Relaxed structures from a DFT study of Re on In's site in InAs (F-43m)

They can include metastable forms and reference structures, such as a clean host or a free molecule. Learned potentials proposed many of the starting structures, and made any amorphous part.

A periodic cell (As27In26Re, charge +4), relaxed in r2SCAN+rVV10:
54
Lattice="9.1235 0 -9.1235 0 9.1235 -9.1235 9.1235 9.1235 0" pbc="T T T"
As 10.455 10.472 -16.921
As 16.854 16.842 -16.873
As 13.695 13.694 -16.701
As 10.634 7.616 -13.663
As 7.624 10.608 -13.662
As 13.691 10.726 -13.677
As 10.676 13.7 -13.669
As 16.709 13.696 -13.69
As 13.687 16.72 -13.683
In 6.086 6.096 -12.155
In 9.129 9.114 -12.119
In 12.14 12.17 -12.123
As 13.684 13.691 -10.651
As 10.622 4.595 -10.631
As 7.595 7.597 -10.649
As 13.656 7.607 -10.649
As 4.584 10.607 -10.621
As 10.642 10.633 -10.643
As 7.615 13.639 -10.632
As 16.897 10.486 -10.47
As 10.516 16.843 -10.496
In 9.121 6.133 -9.125
In 6.126 9.113 -9.114
In 12.121 9.105 -9.137
In 9.121 12.117 -9.126
Re 9.118 18.218 -9.127
In 6.04 3.098 -9.042
In 3.067 6.07 -9.045
As 7.621 4.594 -7.619
As 4.59 7.614 -7.604
As 10.646 7.594 -7.6
As 7.604 10.634 -7.604
As 13.661 10.598 -7.633
As 10.623 13.641 -7.621
In 6.059 0.057 -6.056
In 3.054 3.042 -6.073
In 0.065 6.074 -6.064
In 6.067 6.075 -6.06
In 12.162 6.106 -6.088
In 9.113 9.109 -6.126
In 6.12 12.169 -6.109
In 9.042 3.125 -6.007
In 3.104 9.077 -6.017
As 4.557 4.54 -4.566
As 7.606 7.61 -4.585
As 10.616 10.602 -4.585
In 3.067 0.057 -3.065
In 0.075 3.102 -3.092
In 6.066 3.051 -3.054
In 3.055 6.075 -3.066
In 9.059 6.078 -3.052
In 6.045 9.082 -3.079
In 3.105 3.121 -0.085
In 6.061 6.071 -0.075

A periodic cell (As27In26Re, charge +2, atomic moments summing to 1.7 μB), relaxed in r2SCAN+rVV10:
54
Lattice="9.1235 0 -9.1235 0 9.1235 -9.1235 9.1235 9.1235 0" pbc="T T T"
As 10.491 10.504 -16.886
As 16.825 16.836 -16.829
As 13.684 13.682 -16.716
As 10.643 7.611 -13.668
As 7.615 10.632 -13.665
As 13.686 10.678 -13.684
As 10.655 13.683 -13.685
As 16.719 13.682 -13.683
As 13.685 16.724 -13.684
In 6.087 6.09 -12.158
In 9.127 9.118 -12.139
In 12.15 12.161 -12.147
As 10.636 4.585 -10.638
As 7.6 7.601 -10.646
As 13.667 7.612 -10.644
As 4.585 10.633 -10.632
As 10.642 10.64 -10.643
As 7.614 13.668 -10.634
As 13.686 13.681 -10.649
As 16.873 10.515 -10.491
As 10.548 16.837 -10.537
In 6.073 3.057 -9.066
In 3.052 6.082 -9.073
In 9.124 6.113 -9.123
In 6.108 9.119 -9.118
In 12.139 9.117 -9.126
In 9.123 12.141 -9.123
Re 9.119 18.202 -9.126
As 7.609 4.585 -7.61
As 4.58 7.612 -7.602
As 10.644 7.6 -7.601
As 7.605 10.64 -7.603
As 13.661 10.63 -7.614
As 10.631 13.667 -7.613
In 6.073 0.056 -6.071
In 3.042 3.054 -6.077
In 9.072 3.061 -6.071
In 0.044 6.084 -6.072
In 6.071 6.079 -6.067
In 12.162 6.093 -6.086
In 3.05 9.096 -6.072
In 9.12 9.117 -6.105
In 6.1 12.162 -6.096
As 4.561 4.551 -4.562
As 7.604 7.61 -4.577
As 10.632 10.63 -4.582
In 3.055 6.08 -3.053
In 3.054 0.057 -3.048
In 0.053 3.057 -3.048
In 6.082 3.055 -3.044
In 9.085 6.084 -3.047
In 6.079 9.098 -3.045
In 3.053 3.061 -0.055
In 6.074 6.081 -0.045

A periodic cell (As27In26Re), relaxed in r2SCAN+rVV10:
54
Lattice="9.1235 0 -9.1235 0 9.1235 -9.1235 9.1235 9.1235 0" pbc="T T T"
As 10.52 10.519 -16.867
As 16.856 16.855 -16.862
As 13.69 13.687 -16.741
In 12.179 15.214 -15.21
As 10.656 7.616 -13.69
As 7.611 10.652 -13.687
As 13.693 10.678 -13.692
As 10.65 13.687 -13.696
As 16.74 13.69 -13.693
As 13.693 16.75 -13.695
In 9.128 9.129 -12.171
In 12.163 12.177 -12.161
In 15.209 15.213 -12.177
As 10.654 4.576 -10.656
As 7.609 7.605 -10.654
As 13.684 7.616 -10.655
As 4.579 10.653 -10.654
As 7.615 13.695 -10.65
As 10.646 10.646 -10.648
As 13.694 13.688 -10.646
As 16.863 10.523 -10.52
As 10.53 16.854 -10.53
In 6.112 3.029 -9.122
In 3.031 6.118 -9.129
In 9.132 6.093 -9.132
In 6.095 9.133 -9.134
In 12.167 9.13 -9.126
In 9.131 12.175 -9.13
Re 9.129 18.232 -9.136
As 7.609 4.575 -7.61
As 4.576 7.615 -7.609
As 10.649 7.605 -7.607
As 7.612 10.649 -7.613
As 13.682 10.653 -7.611
As 10.649 13.695 -7.615
In 6.114 0.02 -6.115
In 9.126 3.028 -6.114
In 3.048 3.064 -6.089
In 0.01 6.119 -6.11
In 6.09 6.095 -6.086
In 3.037 9.139 -6.106
In 9.134 9.134 -6.09
In 6.099 12.182 -6.096
As 4.571 4.57 -4.571
As 7.608 7.615 -4.573
As 10.652 10.655 -4.576
In 3.054 6.093 -3.055
In 3.028 0.02 -3.026
In 0.013 3.029 -3.024
In 6.094 3.063 -3.048
In 9.134 6.115 -3.032
In 6.105 9.138 -3.032
In 3.025 3.027 -0.017
In 6.108 6.116 -0.013

A periodic cell (As27In26Re, atomic moments summing to 1.6 μB), relaxed in r2SCAN+rVV10:
54
Lattice="9.1235 0 -9.1235 0 9.1235 -9.1235 9.1235 9.1235 0" pbc="T T T"
As 16.88 16.853 -16.888
As 10.557 10.488 -16.795
As 13.685 13.689 -16.729
In 9.132 6.117 -15.22
In 6.129 9.116 -15.246
In 12.175 9.121 -15.187
In 9.123 12.158 -15.2
In 12.177 15.214 -15.2
As 10.65 7.601 -13.67
As 7.606 10.638 -13.681
As 13.683 10.664 -13.685
As 10.655 13.693 -13.68
As 16.721 13.689 -13.687
As 13.685 16.755 -13.684
In 12.166 6.073 -12.152
In 9.126 9.125 -12.156
In 12.167 12.169 -12.155
In 15.194 15.212 -12.168
In 12.119 18.24 -12.121
As 10.638 4.547 -10.631
As 7.6 7.6 -10.645
As 13.682 7.602 -10.645
As 16.811 10.47 -10.577
As 4.562 10.639 -10.646
As 10.644 10.644 -10.64
As 7.605 13.685 -10.648
As 13.686 13.688 -10.633
As 10.483 16.854 -10.489
Re 9.123 0.065 -9.123
In 3.01 6.117 -9.115
In 9.123 6.088 -9.123
In 6.083 9.125 -9.123
In 12.164 9.124 -9.122
In 3.03 12.138 -9.115
In 15.225 12.132 -9.124
In 9.123 12.17 -9.123
As 7.611 4.547 -7.612
As 4.565 7.603 -7.599
As 10.645 7.599 -7.603
As 7.602 10.644 -7.607
As 13.683 10.639 -7.6
As 10.639 13.686 -7.599
In 3.042 3.053 -6.076
In 6.084 6.072 -6.09
In 9.121 9.123 -6.089
In 6.082 12.168 -6.088
As 4.561 4.562 -4.56
As 7.599 7.597 -4.576
As 10.641 10.637 -4.568
In 6.068 9.114 -3.064
In 0.009 3.028 -3.037
In 6.084 3.048 -3.043
In 9.12 6.112 -3.025
In 6.111 6.11 -0.003

A periodic cell (As27In26Re, charge -2), relaxed in r2SCAN+rVV10:
54
Lattice="9.1235 0 -9.1235 0 9.1235 -9.1235 9.1235 9.1235 0" pbc="T T T"
In 12.163 12.132 -18.21
In 15.268 15.274 -18.226
As 16.955 16.913 -16.973
As 10.595 10.507 -16.776
As 13.698 13.713 -16.744
In 18.215 15.276 -15.275
In 15.3 18.201 -15.298
In 9.175 12.14 -15.212
In 15.2 12.188 -15.206
In 12.197 15.217 -15.192
As 10.647 7.594 -13.696
As 7.603 10.645 -13.703
As 13.682 10.662 -13.7
As 10.653 13.713 -13.684
As 16.743 13.705 -13.697
As 13.697 16.791 -13.692
In 12.159 6.079 -12.156
In 9.132 9.135 -12.179
In 12.182 12.19 -12.177
In 15.191 15.212 -12.191
In 9.161 15.271 -12.125
In 12.088 18.204 -12.095
As 10.646 4.524 -10.65
As 7.611 7.599 -10.651
As 13.696 7.602 -10.658
As 4.557 10.644 -10.659
As 10.651 10.655 -10.65
As 7.6 13.706 -10.665
As 16.812 10.454 -10.587
As 13.691 13.706 -10.632
As 10.412 16.913 -10.443
In 15.242 12.112 -9.179
In 12.104 15.279 -9.169
Re 9.151 0.151 -9.119
In 9.134 6.064 -9.13
In 6.08 9.133 -9.129
In 12.183 9.133 -9.131
In 9.129 12.201 -9.131
As 7.615 4.524 -7.617
As 4.562 7.596 -7.613
As 10.651 7.599 -7.612
As 13.706 10.646 -7.605
As 7.609 10.654 -7.611
As 10.659 13.705 -7.601
In 3.055 3.05 -6.094
In 6.106 6.079 -6.108
In 3.057 9.128 -6.076
In 9.131 9.133 -6.08
As 4.571 4.57 -4.569
As 7.604 7.601 -4.57
As 10.661 10.65 -4.566
In 6.073 9.145 -3.071
In 6.091 3.044 -3.046
In 9.088 12.118 -3.032

A periodic cell (As27In26Re, charge -2, atomic moments summing to 1.4 μB), relaxed in r2SCAN+rVV10:
54
Lattice="9.1235 0 -9.1235 0 9.1235 -9.1235 9.1235 9.1235 0" pbc="T T T"
In 12.137 12.14 -18.198
In 15.261 15.236 -18.209
As 16.915 16.85 -16.908
As 10.531 10.525 -16.83
As 13.688 13.694 -16.726
In 18.21 15.231 -15.253
In 15.281 18.21 -15.277
In 12.136 9.161 -15.227
In 9.167 12.143 -15.229
In 15.196 12.173 -15.195
In 12.189 15.21 -15.186
As 10.64 7.591 -13.701
As 7.605 10.646 -13.697
As 13.686 10.647 -13.683
As 10.653 13.691 -13.686
As 16.721 13.694 -13.684
As 13.686 16.788 -13.683
In 12.159 6.091 -12.154
In 9.125 9.118 -12.177
In 6.081 12.157 -12.16
In 12.177 12.173 -12.171
In 15.184 15.208 -12.181
In 15.235 9.157 -12.14
In 18.201 12.138 -12.141
In 9.163 15.23 -12.119
In 12.089 18.211 -12.092
As 7.598 13.683 -10.65
As 10.647 4.539 -10.649
As 7.601 7.594 -10.643
As 13.703 7.594 -10.64
As 4.545 10.643 -10.639
As 10.645 10.64 -10.646
As 13.682 13.696 -10.639
As 16.841 10.519 -10.539
As 10.45 16.852 -10.465
In 15.234 12.134 -9.173
In 12.107 15.239 -9.159
Re 9.122 0.046 -9.123
In 9.124 6.058 -9.123
In 6.067 9.118 -9.118
In 12.18 9.121 -9.124
In 9.126 12.179 -9.119
As 7.596 4.539 -7.602
As 4.54 7.593 -7.604
As 10.645 7.593 -7.604
As 7.6 10.639 -7.6
As 13.701 10.644 -7.606
As 10.653 13.683 -7.592
In 3.049 3.035 -6.079
In 6.089 6.092 -6.09
In 9.124 9.12 -6.067
As 4.564 4.563 -4.559
As 7.607 7.591 -4.547
As 10.642 10.647 -4.55

A periodic cell (As27In26Re, charge -4), relaxed in r2SCAN+rVV10:
54
Lattice="9.1235 0 -9.1235 0 9.1235 -9.1235 9.1235 9.1235 0" pbc="T T T"
In 12.159 12.13 -18.193
In 15.317 15.286 -18.149
As 17.002 17.001 -16.994
As 10.62 10.537 -16.765
As 13.703 13.701 -16.734
In 18.148 15.273 -15.316
In 15.304 18.186 -15.301
In 12.173 9.131 -15.196
In 9.194 12.13 -15.225
In 15.189 12.178 -15.187
In 12.191 15.188 -15.194
As 10.627 7.566 -13.711
As 7.604 10.645 -13.701
As 13.691 10.652 -13.681
As 10.653 13.699 -13.683
As 16.731 13.7 -13.698
As 13.699 16.775 -13.697
In 9.137 9.119 -12.189
In 6.111 12.188 -12.158
In 12.19 12.184 -12.181
In 15.184 15.181 -12.187
In 12.142 6.081 -12.141
In 9.231 15.284 -12.076
In 12.094 18.195 -12.106
As 10.635 4.492 -10.653
As 7.603 7.591 -10.653
As 4.56 10.648 -10.664
As 10.647 10.651 -10.65
As 7.614 13.731 -10.65
As 13.71 7.571 -10.631
As 16.797 10.49 -10.613
As 13.676 13.707 -10.631
As 10.399 17.008 -10.415
In 15.231 12.1 -9.221
In 12.055 15.288 -9.222
Re 9.15 0.257 -9.124
In 9.126 6.039 -9.134
In 6.068 9.126 -9.124
In 12.189 9.121 -9.138
In 9.132 12.213 -9.125
As 7.607 4.492 -7.628
As 4.544 7.578 -7.628
As 10.649 7.588 -7.614
As 13.709 10.64 -7.608
As 7.605 10.655 -7.608
As 10.658 13.721 -7.6
In 3.053 3.056 -6.107
In 6.116 6.083 -6.124
In 9.125 9.122 -6.075
As 4.574 4.578 -4.567
As 7.63 7.572 -4.557
As 10.664 10.647 -4.574
In 6.087 9.125 -3.054
In 9.057 12.104 -3.048

A periodic cell (As27In26Re, charge -3, atomic moments summing to 0.7 μB), relaxed in r2SCAN+rVV10:
54
Lattice="9.1235 0 -9.1235 0 9.1235 -9.1235 9.1235 9.1235 0" pbc="T T T"
In 12.152 12.13 -18.188
In 15.283 15.265 -18.195
As 16.973 16.918 -16.978
As 10.584 10.521 -16.78
As 13.695 13.706 -16.735
In 18.19 15.262 -15.286
In 15.308 18.185 -15.305
In 12.169 9.143 -15.205
In 9.185 12.135 -15.215
In 15.195 12.187 -15.194
In 12.2 15.209 -15.185
As 10.64 7.579 -13.706
As 7.601 10.64 -13.703
As 13.69 10.653 -13.69
As 10.657 13.705 -13.685
As 16.734 13.706 -13.691
As 13.691 16.801 -13.688
In 9.135 9.123 -12.184
In 15.214 9.147 -12.173
In 18.184 12.117 -12.151
In 6.087 12.157 -12.159
In 12.189 12.184 -12.181
In 15.183 15.207 -12.195
In 12.152 6.08 -12.148
In 9.188 15.258 -12.104
In 12.067 18.182 -12.076
As 4.543 10.636 -10.65
As 10.65 10.65 -10.65
As 7.597 13.701 -10.66
As 10.641 4.511 -10.648
As 7.606 7.594 -10.649
As 13.705 7.587 -10.645
As 16.81 10.483 -10.577
As 13.686 13.709 -10.638
As 10.388 16.919 -10.414
In 15.233 12.116 -9.198
In 12.084 15.267 -9.189
Re 9.139 0.172 -9.115
In 9.13 6.051 -9.127
In 6.071 9.124 -9.121
In 12.188 9.126 -9.131
In 9.129 12.202 -9.126
As 7.608 4.511 -7.616
As 4.546 7.583 -7.616
As 10.65 7.594 -7.608
As 13.71 10.642 -7.604
As 7.604 10.65 -7.605
As 10.662 13.699 -7.592
In 3.05 3.036 -6.086
In 6.106 6.08 -6.109
In 9.126 9.126 -6.07
As 4.569 4.565 -4.564
As 7.614 7.583 -4.555
As 10.653 10.644 -4.551

A periodic cell (As27In26Re, charge -1, atomic moments summing to 0.7 μB), relaxed in r2SCAN+rVV10:
54
Lattice="9.1235 0 -9.1235 0 9.1235 -9.1235 9.1235 9.1235 0" pbc="T T T"
As 16.899 16.876 -16.913
As 10.562 10.51 -16.818
As 13.694 13.699 -16.744
In 9.113 6.138 -15.253
In 15.267 18.23 -15.267
In 12.172 9.143 -15.213
In 9.154 12.141 -15.227
In 15.211 12.186 -15.213
In 12.186 15.214 -15.204
As 10.653 7.609 -13.694
As 7.605 10.649 -13.697
As 13.69 10.669 -13.695
As 10.651 13.698 -13.692
As 16.742 13.698 -13.695
As 13.694 16.765 -13.693
In 12.167 6.09 -12.166
In 9.13 9.134 -12.177
In 15.213 9.144 -12.175
In 12.173 12.183 -12.17
In 15.202 15.211 -12.181
In 12.12 18.23 -12.121
As 10.652 4.549 -10.653
As 7.611 7.603 -10.652
As 13.692 7.611 -10.657
As 4.566 10.649 -10.658
As 7.606 13.7 -10.66
As 16.829 10.491 -10.563
As 10.648 10.652 -10.649
As 13.691 13.696 -10.637
As 10.473 16.875 -10.49
Re 9.135 0.065 -9.129
In 3.007 6.138 -9.147
In 9.134 6.077 -9.131
In 15.249 6.132 -9.119
In 6.088 9.135 -9.133
In 12.177 9.134 -9.129
In 3.031 12.137 -9.11
In 15.239 12.131 -9.149
In 9.13 12.191 -9.131
As 7.613 4.548 -7.612
As 4.569 7.609 -7.61
As 10.65 7.604 -7.611
As 13.694 10.65 -7.605
As 7.612 10.654 -7.613
As 10.655 13.701 -7.606
In 3.052 3.058 -6.088
In 6.098 6.089 -6.098
In 9.133 9.135 -6.085
As 4.571 4.575 -4.569
As 7.607 7.609 -4.571
As 10.658 10.651 -4.569
In 6.09 3.053 -3.049
In 9.149 6.129 -3.019
In 9.112 12.135 -3.028

A periodic cell (As27In26Re, charge +1, atomic moments summing to 0.9 μB), relaxed in r2SCAN+rVV10:
54
Lattice="9.1235 0 -9.1235 0 9.1235 -9.1235 9.1235 9.1235 0" pbc="T T T"
As 10.502 10.494 -16.864
As 16.833 16.836 -16.839
As 13.679 13.677 -16.726
As 10.646 7.608 -13.67
As 7.61 10.638 -13.672
As 13.685 10.664 -13.684
As 10.655 13.681 -13.683
As 16.718 13.681 -13.687
As 13.686 16.739 -13.685
In 6.078 6.087 -12.163
In 9.124 9.121 -12.149
In 12.159 12.159 -12.149
As 10.64 4.58 -10.638
As 7.597 7.601 -10.647
As 13.675 7.61 -10.642
As 4.573 10.644 -10.641
As 10.642 10.639 -10.64
As 7.611 13.679 -10.638
As 13.689 13.678 -10.641
As 16.866 10.502 -10.511
As 10.541 16.84 -10.527
In 6.099 3.035 -9.093
In 3.036 6.095 -9.098
In 9.124 6.107 -9.123
In 6.091 9.124 -9.125
In 12.156 9.124 -9.119
In 9.123 12.154 -9.123
Re 9.118 18.212 -9.125
As 7.607 4.579 -7.608
As 4.574 7.608 -7.602
As 10.648 7.601 -7.6
As 7.603 10.639 -7.606
As 13.672 10.644 -7.605
As 10.633 13.679 -7.61
In 6.095 0.029 -6.093
In 9.089 3.049 -6.082
In 3.035 3.059 -6.078
In 0.028 6.095 -6.082
In 6.075 6.08 -6.073
In 12.171 6.09 -6.081
In 3.031 9.111 -6.088
In 9.123 9.121 -6.095
In 6.09 12.16 -6.094
As 4.561 4.558 -4.561
As 7.603 7.607 -4.574
As 10.636 10.638 -4.575
In 3.03 0.028 -3.028
In 0.038 3.049 -3.038
In 6.088 3.057 -3.043
In 3.054 6.082 -3.045
In 9.102 6.094 -3.036
In 6.095 9.111 -3.033
In 3.025 3.035 -0.027
In 6.089 6.093 -0.02

A periodic cell (As27In26Re, charge +1, atomic moments summing to 2.4 μB), relaxed in r2SCAN+rVV10:
54
Lattice="9.1235 0 -9.1235 0 9.1235 -9.1235 9.1235 9.1235 0" pbc="T T T"
As 16.843 16.846 -16.856
As 10.554 10.48 -16.81
As 13.687 13.689 -16.723
In 9.115 12.161 -15.197
As 10.651 7.607 -13.669
As 7.615 10.637 -13.669
As 13.685 10.677 -13.684
As 10.654 13.69 -13.68
As 16.723 13.688 -13.688
As 13.686 16.732 -13.685
In 6.083 6.086 -12.16
In 12.158 12.167 -12.152
In 9.13 9.118 -12.144
As 13.67 7.607 -10.653
As 10.634 4.551 -10.632
As 7.602 7.597 -10.642
As 16.811 10.47 -10.562
As 4.575 10.636 -10.632
As 10.642 10.644 -10.64
As 7.607 13.683 -10.642
As 13.684 13.687 -10.64
As 10.516 16.845 -10.525
Re 9.123 0.026 -9.124
In 6.09 3.03 -9.1
In 3.036 6.109 -9.09
In 9.124 6.093 -9.122
In 6.099 9.119 -9.116
In 12.149 9.117 -9.129
In 9.121 12.16 -9.125
As 7.617 4.551 -7.61
As 4.575 7.609 -7.593
As 10.644 7.598 -7.604
As 7.605 10.644 -7.606
As 13.669 10.634 -7.612
As 10.635 13.681 -7.608
In 6.095 0.042 -6.089
In 3.045 3.055 -6.078
In 0.027 6.11 -6.084
In 6.084 6.07 -6.083
In 12.165 6.087 -6.083
In 3.067 9.117 -6.052
In 9.117 9.117 -6.099
In 6.091 12.168 -6.091
As 4.562 4.557 -4.561
As 7.595 7.604 -4.578
As 10.633 10.635 -4.579
In 6.057 9.111 -3.071
In 3.032 0.042 -3.03
In 0.019 3.033 -3.039
In 6.081 3.053 -3.041
In 3.042 6.07 -3.039
In 9.101 6.105 -3.041
In 3.041 3.033 -0.011
In 6.084 6.104 -0.028

A periodic cell (As27In26Re, charge +3, atomic moments summing to 1 μB), relaxed in r2SCAN+rVV10:
54
Lattice="9.1235 0 -9.1235 0 9.1235 -9.1235 9.1235 9.1235 0" pbc="T T T"
As 10.486 10.475 -16.898
As 16.83 16.838 -16.837
As 13.688 13.684 -16.71
As 10.641 7.606 -13.665
As 7.616 10.621 -13.671
As 13.687 10.681 -13.682
As 10.666 13.689 -13.672
As 16.716 13.685 -13.689
As 13.688 16.728 -13.683
In 6.084 6.093 -12.161
In 9.127 9.121 -12.138
In 12.154 12.164 -12.136
As 10.631 4.592 -10.637
As 7.594 7.6 -10.647
As 13.671 7.606 -10.642
As 4.575 10.625 -10.634
As 10.642 10.633 -10.641
As 7.608 13.655 -10.64
As 13.687 13.684 -10.647
As 16.875 10.489 -10.485
As 10.547 16.84 -10.527
In 6.064 3.074 -9.058
In 3.047 6.082 -9.07
In 9.122 6.123 -9.125
In 6.104 9.126 -9.119
In 12.142 9.121 -9.127
In 9.121 12.143 -9.125
Re 9.119 18.207 -9.127
As 7.614 4.591 -7.612
As 4.577 7.611 -7.604
As 10.649 7.596 -7.601
As 7.605 10.634 -7.605
As 13.668 10.62 -7.615
As 10.632 13.656 -7.614
In 6.076 0.042 -6.077
In 3.038 3.052 -6.078
In 0.05 6.084 -6.077
In 6.064 6.077 -6.068
In 12.167 6.101 -6.081
In 3.055 9.097 -6.06
In 9.117 9.118 -6.107
In 6.103 12.164 -6.098
In 9.062 3.097 -6.039
As 4.557 4.545 -4.566
As 7.603 7.601 -4.58
As 10.629 10.616 -4.579
In 0.062 3.08 -3.07
In 6.078 3.055 -3.05
In 3.06 6.079 -3.055
In 6.076 9.098 -3.052
In 3.048 0.042 -3.046
In 9.078 6.09 -3.037
In 3.069 3.09 -0.065
In 6.081 6.082 -0.047

A periodic cell (As64In63Re, charge +2, atomic moments summing to 1.7 μB), relaxed in r2SCAN+rVV10:
128
Lattice="-12.1647 0 12.1647 0 12.1647 12.1647 -12.1647 12.1647 0" pbc="T T T"
In -3.042 3.046 0.046
In -6.081 6.084 0.009
In -9.122 9.127 0.039
In -3.04 0.042 3.041
In -0.044 3.046 3.043
In -12.126 9.127 3.042
In -9.119 12.126 3.045
In -6.092 3.054 3.051
In -9.115 6.077 3.05
In -3.053 6.095 3.054
In -6.074 9.117 3.054
As -4.562 4.563 4.563
As -7.601 7.603 4.563
As -10.649 10.652 4.579
As -13.68 13.681 4.578
In -6.082 0.011 6.083
In -9.114 3.053 6.074
In -3.05 3.053 6.091
In -12.157 6.085 6.084
In -6.082 6.082 6.083
In -0.007 6.085 6.082
In -15.201 9.132 6.091
In -9.112 9.117 6.089
In -3.052 9.117 6.076
In -12.163 12.169 6.11
In -6.082 12.164 6.083
In -9.127 15.207 6.091
As -7.602 4.563 7.603
As -10.649 7.609 7.605
As -4.562 7.603 7.603
As -13.685 10.646 7.61
As -7.605 10.653 7.604
As -16.722 13.682 7.606
As -10.641 13.691 7.611
As -13.679 16.726 7.606
In -9.122 0.042 9.125
In -12.119 3.047 9.121
In -6.072 3.054 9.114
In -15.201 6.093 9.129
In -9.112 6.095 9.112
In -3.049 6.077 9.115
In -18.239 9.132 9.129
In -12.162 9.133 9.129
In -6.09 9.117 9.112
In -0.037 9.127 9.123
In -3.044 12.126 9.121
In -15.199 12.17 9.13
In -9.129 12.165 9.129
In -12.166 15.204 9.13
In -6.09 15.207 9.129
In -9.127 18.244 9.129
As -10.648 4.584 10.649
As -13.686 7.614 10.642
As -7.604 7.609 10.649
As -16.718 10.646 10.643
As -10.645 10.648 10.646
As -4.579 10.652 10.65
As -19.75 13.682 10.649
As -13.682 13.685 10.647
As -7.61 13.691 10.641
As -10.642 16.724 10.642
As -13.679 19.756 10.649
As -16.723 16.727 10.65
In -9.121 3.046 12.12
In -3.041 9.127 12.126
Re -12.165 0.011 12.165
In -12.165 6.115 12.165
In -6.083 6.085 12.158
In -15.201 9.132 12.168
In -9.128 9.132 12.163
In -18.218 12.169 12.167
In -12.164 12.166 12.165
In -6.11 12.168 12.164
In -15.199 15.204 12.163
In -9.13 15.203 12.167
In -12.164 18.225 12.165
As -22.938 13.556 13.555
As -13.552 22.943 13.553
As -13.68 4.585 13.681
As -16.724 7.609 13.681
As -10.642 7.614 13.687
As -13.683 10.648 13.684
As -7.609 10.645 13.687
As -19.749 10.652 13.68
As -16.718 13.691 13.689
As -10.646 13.685 13.683
As -4.579 13.681 13.681
As -19.784 16.714 13.689
As -13.686 16.724 13.687
As -7.605 16.726 13.68
As -16.712 19.786 13.689
As -10.649 19.756 13.68
In -9.127 6.093 15.202
In -12.166 9.132 15.202
In -6.089 9.132 15.201
In -15.2 12.165 15.201
In -9.129 12.169 15.201
In -18.238 15.208 15.202
In -12.163 15.203 15.2
In -15.201 18.245 15.202
As -13.68 7.609 16.725
As -10.642 10.645 16.72
As -16.724 10.653 16.725
As -19.782 13.696 16.712
As -13.687 13.691 16.72
As -7.606 13.682 16.724
As -22.804 16.714 16.709
As -16.727 16.733 16.728
As -10.65 16.726 16.724
As -19.766 19.77 16.726
As -13.689 19.785 16.714
As -16.71 22.808 16.711
In -9.127 9.131 18.24
In -12.166 12.168 18.22
In -15.202 15.207 18.24
In -18.247 18.253 18.247
As -13.679 10.652 19.751
As -16.711 13.696 19.783
As -10.648 13.681 19.752
As -19.765 16.732 19.767
As -13.689 16.714 19.785
As -22.804 19.785 19.781
As -16.726 19.77 19.767
As -19.781 22.808 19.783
As -16.708 16.713 22.806
As -19.779 19.785 22.806
As -13.554 13.556 22.939
As -22.942 22.945 22.943

A periodic cell (As64In63Re), relaxed in r2SCAN+rVV10:
128
Lattice="-12.1647 0 12.1647 0 12.1647 12.1647 -12.1647 12.1647 0" pbc="T T T"
In -3.011 3.011 0
In -6.083 6.083 -0.001
In -9.152 9.155 0.001
In -3.011 0.001 3.01
In -6.082 3.042 3.041
In 0 3.01 3.009
In -9.124 6.084 3.04
In -3.042 6.082 3.042
In -6.082 9.123 3.042
In -12.163 9.155 3.012
In -9.153 12.165 3.011
As -4.563 4.562 4.561
As -7.604 7.603 4.561
As -10.643 10.646 4.564
As -13.685 13.686 4.563
In -6.082 0 6.081
In -9.123 3.042 6.082
In -3.042 3.042 6.081
In -12.165 6.083 6.081
In -6.083 6.084 6.082
In 0 6.083 6.082
In -15.207 9.125 6.079
In -9.123 9.124 6.082
In -3.042 9.123 6.082
In -12.165 12.166 6.082
As -7.603 4.562 7.602
As -10.646 7.604 7.603
As -4.562 7.603 7.603
As -13.687 10.643 7.601
As -7.604 10.648 7.603
As -16.725 13.683 7.603
As -10.642 13.688 7.601
As -13.684 16.726 7.603
In -6.083 3.042 9.122
In -9.123 6.083 9.122
In -3.041 6.084 9.123
In -12.167 9.125 9.124
In -6.083 9.124 9.122
In -15.205 12.164 9.124
In -9.125 12.168 9.124
In -12.163 15.206 9.123
In -9.153 0.001 9.152
In -12.164 3.011 9.153
In -3.012 12.165 9.153
As -10.645 4.564 10.643
As -13.687 7.602 10.642
As -7.604 7.604 10.646
As -16.727 10.643 10.641
As -10.645 10.645 10.644
As -4.566 10.646 10.643
As -19.765 13.685 10.643
As -13.685 13.686 10.643
As -7.602 13.688 10.641
As -16.726 16.726 10.645
As -10.641 16.728 10.641
As -13.684 19.767 10.644
In -9.154 3.011 12.162
In -12.165 6.083 12.165
In -6.082 6.083 12.164
In -15.205 9.125 12.162
In -9.125 9.125 12.166
In -3.013 9.155 12.161
In -18.245 12.166 12.165
In -12.165 12.166 12.164
In -6.084 12.167 12.165
Re -0.002 12.164 12.163
In -15.205 15.206 12.166
In -9.124 15.206 12.163
In -12.164 18.247 12.164
As -22.94 13.553 13.552
As -13.555 22.937 13.554
As -13.685 4.564 13.685
As -16.725 7.604 13.682
As -10.643 7.602 13.686
As -19.763 10.645 13.685
As -13.685 10.645 13.684
As -7.602 10.643 13.686
As -16.727 13.688 13.687
As -10.644 13.686 13.684
As -4.564 13.686 13.684
As -19.782 16.712 13.678
As -13.687 16.728 13.687
As -7.604 16.726 13.683
As -16.711 19.784 13.68
As -10.645 19.767 13.684
In -9.124 6.079 15.204
In -12.163 9.125 15.204
In -6.08 9.125 15.205
In -15.204 12.168 15.204
In -9.124 12.165 15.205
In -18.25 15.208 15.205
In -12.166 15.206 15.205
In -15.206 18.251 15.205
As -13.683 7.604 16.724
As -16.725 10.648 16.725
As -10.642 10.643 16.726
As -19.782 13.682 16.711
As -13.687 13.689 16.727
As -7.604 13.684 16.725
As -22.814 16.712 16.71
As -16.727 16.727 16.726
As -10.646 16.726 16.725
As -19.767 19.766 16.725
As -13.681 19.784 16.711
As -16.711 22.813 16.71
In -9.123 9.124 18.248
In -18.247 12.167 18.247
In -12.165 12.166 18.245
In -21.288 15.207 18.243
In -15.206 15.208 18.25
In -18.247 18.248 18.247
As -13.686 10.646 19.763
As -16.711 13.682 19.782
As -10.644 13.686 19.765
As -19.767 16.727 19.766
As -13.68 16.713 19.782
As -22.813 19.783 19.781
As -16.726 19.767 19.766
As -19.782 22.813 19.781
In -12.166 9.155 21.316
In -18.244 15.208 21.288
In -15.206 18.244 21.288
In -21.287 18.251 21.287
In -18.249 21.289 21.287
As -16.712 16.713 22.814
As -19.781 19.784 22.812
As -13.555 13.555 22.938
As -22.94 22.939 22.94
